Computed properties of HfMn2AsP (Pmmn)

HfMn2AsP was derived from ZrMn2P2 (I4/mmm) by replacing Zr by Hf, then making a 2 + 2 superlattice of P and As (100) planes (on the ordered crystal's own axes).

VASP relaxed the cell in r2SCAN, with PBE PAW potentials (P, Mn_pv, As, Hf_pv), a 500 eV cutoff, Gaussian smearing of 0.1 eV. A copy was also relaxed with PBEsol (VASP) and the machine-learned potential PET-OMat-S.

Computing times, on virtual CPUs of a shared Intel Xeon server
Method | k-points | One run
r2SCAN (VASP) | 8×4×3 | not given
r2SCAN (GPAW) | 8×4×3 | 7.2 min on 8 CPUs
PBEsol (VASP) | 8×4×3 | not given
OFR2 (VASP) | 8×4×3 | not given
revTPSS (VASP) | 8×4×3 | not given
PET-OMat-S | n/a | under 1 s on 1 CPU
PBEsol+DMFT (w2dynamics) | 10×4×4 | not given
One run is the wall time to compute the 20-atom cell from scratch, at fixed geometry with those k-points, plus any analysis of its bands, orbitals and charges, which differs between methods. DMFT's k-points and times are for primitive cells, which can have fewer atoms, and one run covers its bands and all the iterations of its loop.

The properties listed below are for a state with no moment on Mn. The formation energy's elemental references include antiferromagnetic fcc Mn and orthorhombic P. The density of states is a broadened average over interpolated bands, and can be 20% or more from the value at the Fermi level itself.

Orthorhombic, Pmmn (No. 59, origin choice 1), with a = 3.879 Å, b = 9.100 Å, c = 7.825 Å
As 4e (0, 0.367, 0.629)
P 4e (0, 0.371, 0.119)
Mn 4e (0, 0.261, 0.367), 4e (0, 0.243, 0.881)
Hf 2a (0, 0, 0.646), 2a (0, 0, 0.107)

Property | Method and value
Formation energy (eV/atom) | r2SCAN gives −0.406, PBEsol gives −0.633, PET-OMat-S gives −0.560
Volume per atom (Å³) | r2SCAN gives 13.81, PBEsol gives 13.66, PET-OMat-S gives 14.14
Bulk modulus (GPa) | PET-OMat-S gives 173
Density of states within 0.4 eV of E_F (states/eV per atom) | r2SCAN gives 0.75, PBEsol gives 0.83

It has no band gap in r2SCAN, and the states at the Fermi level are mainly Mn d. Dynamical mean-field theory (PBEsol+DMFT in w2dynamics; U = 6 eV and J = 0.76 eV on Mn d; a static U of 2 eV on As p and 2 eV on P p) describes the paramagnet at 600 K. Such results depend on U and J, and some true Mott insulators stay metals. The paramagnet is a Fermi liquid. It has a mass enhancement of 1.4 and no large unscreened d moment.

At 0 K, PET-OMat-S finds no imaginary vibration in a supercell of 40 atoms.